Relaxed structures: NiTiO3

In NiTiO3, every Ti atom was replaced by V, Zr or Mo. Each began in the structure of NiTiO3, and the atoms and the lattice relaxed within its symmetry.

NiVO3 (R-3), spin-polarized, unstable to distortion according to a learned potential, relaxed in PBEsol (doubtful):
{"group": "R-3", "cell": {"a": 4.847, "c": 13.753}, "sites": [["Ni", "6c", 0, 0, 0.1517], ["O", "18f", 0.0114, 0.6543, 0.9206], ["V", "6c", 0, 0, 0.3533]]}

NiVO3 (R-3), spin-polarized, unstable to distortion according to a learned potential, relaxed in r2SCAN (second run):
{"group": "R-3", "cell": {"a": 4.941, "c": 13.645}, "sites": [["Ni", "6c", 0, 0, 0.1506], ["O", "18f", 0.0119, 0.3154, 0.2532], ["V", "6c", 0, 0, 0.3526]]}

NiZrO3 (R-3), spin-polarized, relaxed in r2SCAN:
{"group": "R-3", "cell": {"a": 5.319, "c": 13.9}, "sites": [["Ni", "6c", 0, 0, 0.1507], ["O", "18f", 0.0002, 0.7, 0.25], ["Zr", "6c", 0, 0, 0.3599]]}

NiMoO3 (R-3), spin-polarized, relaxed in PBEsol:
{"group": "R-3", "cell": {"a": 4.825, "c": 14.719}, "sites": [["Mo", "6c", 0, 0, 0.3423], ["Ni", "6c", 0, 0, 0.1547], ["O", "18f", 0.0041, 0.324, 0.7503]]}

NiZrO3 (R-3), held on the lattice of NiTiO3, spin-polarized, relaxed in r2SCAN:
{"group": "R-3", "cell": {"a": 5.024, "c": 13.725}, "sites": [["Ni", "6c", 0, 0, 0.1531], ["O", "18f", 0.0161, 0.308, 0.7498], ["Zr", "6c", 0, 0, 0.3638]]}

NiZrO3 (R-3), held on the lattice of NiTiO3, spin-polarized, relaxed in PBEsol:
{"group": "R-3", "cell": {"a": 5.003, "c": 13.552}, "sites": [["Ni", "6c", 0, 0, 0.1537], ["O", "18f", 0.0198, 0.7106, 0.7499], ["Zr", "6c", 0, 0, 0.3645]]}
